Relaxed structures: ZnTiIr2

The amount of W in ZnTiIr2 was varied, by putting it in place of one Ti atom in cells of 52, 32 and 16 atoms. In each cell the atoms and the lattice relaxed.

ZnTiIr2 (Fm-3m), relaxed in AM05 (Quantum ESPRESSO):
{"group": "Fm-3m", "cell": {"a": 6.042}, "sites": [["Ir", "8c", 0.25, 0.25, 0.25], ["Ti", "4a", 0, 0, 0], ["Zn", "4b", 0, 0, 0.5]]}

W substituting for Ti in ZnTiIr2 (Fm-3m), 7.69% W, relaxed in PBE (our DFT code):
{"group": "R-3", "cell": {"a": 15.642, "c": 10.628}, "sites": [["Ir", "6c", 0, 0, 0.2487], ["Ir", "18f", 0.0256, 0.5894, 0.9162], ["Ir", "18f", 0.0257, 0.5901, 0.4164], ["Ir", "18f", 0.0511, 0.1789, 0.0832], ["Ir", "18f", 0.0513, 0.1792, 0.5833], ["Ti", "18f", 0.0245, 0.5893, 0.6663], ["Ti", "18f", 0.0515, 0.1799, 0.3342], ["W", "3a", 0, 0, 0], ["Zn", "3b", 0, 0, 0.5], ["Zn", "18f", 0.0258, 0.5899, 0.1665], ["Zn", "18f", 0.0517, 0.1808, 0.8324]]}

W substituting for Ti in ZnTiIr2 (Fm-3m), 7.69% W, relaxed in r2SCAN (our DFT code):
{"group": "R-3", "cell": {"a": 15.526, "c": 10.548}, "sites": [["Ir", "6c", 0, 0, 0.2487], ["Ir", "18f", 0.0256, 0.4362, 0.9162], ["Ir", "18f", 0.0257, 0.4356, 0.4164], ["Ir", "18f", 0.0511, 0.8723, 0.0831], ["Ir", "18f", 0.0513, 0.8721, 0.5833], ["Ti", "18f", 0.0245, 0.4352, 0.6663], ["Ti", "18f", 0.0515, 0.8715, 0.3342], ["W", "3a", 0, 0, 0], ["Zn", "3b", 0, 0, 0.5], ["Zn", "18f", 0.0258, 0.4359, 0.1666], ["Zn", "18f", 0.0517, 0.8709, 0.8324]]}

W substituting for Ti in ZnTiIr2 (Fm-3m), 12.5% W, relaxed in PBE (our DFT code):
{"group": "Fm-3m", "cell": {"a": 12.281}, "sites": [["Ir", "32f", 0.1245, 0.1245, 0.1245], ["Ir", "32f", 0.1255, 0.1255, 0.3745], ["Ti", "4b", 0, 0, 0.5], ["Ti", "24d", 0, 0.25, 0.25], ["W", "4a", 0, 0, 0], ["Zn", "8c", 0.25, 0.25, 0.25], ["Zn", "24e", 0, 0, 0.252]]}

W substituting for Ti in ZnTiIr2 (Fm-3m), 12.5% W, relaxed in r2SCAN (our DFT code):
{"group": "Fm-3m", "cell": {"a": 12.19}, "sites": [["Ir", "32f", 0.1245, 0.1245, 0.1245], ["Ir", "32f", 0.1255, 0.1255, 0.3745], ["Ti", "4b", 0, 0, 0.5], ["Ti", "24d", 0, 0.25, 0.25], ["W", "4a", 0, 0, 0], ["Zn", "8c", 0.25, 0.25, 0.25], ["Zn", "24e", 0, 0, 0.252]]}

W substituting for Ti in ZnTiIr2 (Fm-3m), 25% W, relaxed in PBE (our DFT code):
{"group": "Pm-3m", "cell": {"a": 6.153}, "sites": [["Ir", "8g", 0.2498, 0.2498, 0.2498], ["Ti", "3c", 0, 0.5, 0.5], ["W", "1a", 0, 0, 0], ["Zn", "1b", 0.5, 0.5, 0.5], ["Zn", "3d", 0, 0, 0.5]]}

W substituting for Ti in ZnTiIr2 (Fm-3m), 25% W, relaxed in AM05 (Quantum ESPRESSO):
{"group": "Pm-3m", "cell": {"a": 6.067}, "sites": [["Ir", "8g", 0.2501, 0.2501, 0.2501], ["Ti", "3c", 0, 0.5, 0.5], ["W", "1a", 0, 0, 0], ["Zn", "1b", 0.5, 0.5, 0.5], ["Zn", "3d", 0, 0, 0.5]]}

W substituting for Ti in ZnTiIr2 (Fm-3m), 25% W, relaxed in r2SCAN (our DFT code):
{"group": "Pm-3m", "cell": {"a": 6.107}, "sites": [["Ir", "8g", 0.2497, 0.2497, 0.2497], ["Ti", "3c", 0, 0.5, 0.5], ["W", "1a", 0, 0, 0], ["Zn", "1b", 0.5, 0.5, 0.5], ["Zn", "3d", 0, 0, 0.5]]}
